Sn8C4AsPSe2 (Imm2)

Sn8C4AsPSe2 was derived from Ti4C2AsSe (P-6m2) by replacing Ti by Sn, then replacing 50% of the As by P in an ordered pattern.

How was it computed?
We optimised the atoms and lattice with plane-wave PBEsol, keeping the symmetry. We then ran the hybrid HSE06 and the hybrid HSE12 on the result. For comparison we relaxed it with r2SCAN.

Computing times, on virtual CPUs of a shared AMD EPYC server
Method | k-points | One run
PBEsol | 8×8×8 | 3.2 min on 2 CPUs
r2SCAN | 8×8×8 | 2.6 min on 2 CPUs
HSE06 | 8×8×8 | 4.5 min on 16 CPUs
HSE12 | 8×8×8 | 3 min on 16 CPUs
One run is the wall time to compute the 16-atom cell from scratch, at fixed geometry with those k-points, plus any analysis of its bands, orbitals and charges, which differs between methods.

The formation energy's elemental references include diamond-cubic C and orthorhombic P. HSE06 tends to make a metal's bands too wide and its moments too large, so a GGA is often nearer to measurement. HSE12 tends to make a metal's bands too wide and its moments too large, so a GGA is often nearer to measurement. HSE12 is a refit of the screened hybrid HSE06, with more exact exchange. The density of states is a broadened average over interpolated bands, and can be 20% or more from the value at the Fermi level itself.

Where are the atoms?
Orthorhombic, Imm2 (No. 44), with a = 3.617 Å, b = 25.526 Å, c = 6.295 Å
C 4d (0, 0.3746, 0.332), 4d (0, 0.1260, 0.330)
Sn 4d (0, 0.1725, 0.003), 4d (0, 0.3288, 0.997), 4d (0, 0.0709, 0.675), 4d (0, 0.4305, 0.663)
P 2a (0, 0, 0.997)
As 2b (0, 1/2, 0.001)
Se 4d (0, 0.2498, 0.668)

What does the calculation predict?
Method | Formation energy (eV/atom) | Volume per atom (Å³) | Density of states within 0.4 eV of E_F (states/eV per atom)
PBEsol | 0.558 | 18.16 | 0.25
HSE06 | n/a | n/a | 0.19
r2SCAN | 0.624 | 18.49 | 0.21
HSE12 | n/a | n/a | 0.17

It has no band gap in PBEsol. It has none in HSE06 or HSE12 either. The machine-learned potential SevenNet-0 has no result, as it relaxes the crystal to another structure.

What is known of its stability?
In PBEsol it is unstable against its elements.